Computed properties of GeSn9 (R3m)

This crystal was derived from GeSi9 (R3m; itself made from Si by substitution) by replacing Si by Sn.

The geometry is from LDA (VASP, 500 eV cutoff) under symmetry constraints. Values from the machine-learned potential MACE-MPA-0 follow a separate relaxation.

Computing times, on virtual CPUs of a shared server
Method | k-points | One run
LDA (VASP) | 8×8×8 | 2.7 min on 12 CPUs
MACE-MPA-0 | n/a | under 1 s on 1 CPU
One run is the wall time to compute the 10-atom cell from scratch, at fixed geometry with those k-points, plus any analysis of its bands, orbitals and charges, which differs between methods.

The density of states is a broadened average over interpolated bands, and can be 20% or more from the value at the Fermi level itself.

Property | LDA | MACE-MPA-0
Formation energy (eV/atom) | 0.020 | 0.020
Volume per atom (Å³) | 32.70 | 34.49
Bulk modulus (GPa) | n/a | 37
Density of states at E_F (states/eV per atom) | 0.08 | n/a

It has no band gap in LDA, and the states at the Fermi level are mainly Sn p and Sn s. The tight-binding model GFN1-xTB disagrees on the bulk modulus, giving 59 GPa.

At 0 K, MACE-MPA-0 finds no imaginary vibration in a supercell of 40 atoms.

The crystal is trigonal (R3m). Its primitive cell in fractional coordinates:
a, b, c = 4.521, 4.521, 18.656 Å; α, β, γ = 96.96°, 83.04°, 120°
Sn 0.0507 0.9493 0.8478
Sn 0.6999 0.3001 0.9002
Sn 0.452 0.548 0.6439
Sn 0.1012 0.8988 0.6963
Sn 0.5027 0.4973 0.4918
Sn 0.2481 0.7519 0.2556
Sn 0.8974 0.1026 0.3079
Sn 0.6494 0.3506 0.0517
Sn 0.2986 0.7014 0.1042
Ge 0.8499 0.1501 0.4504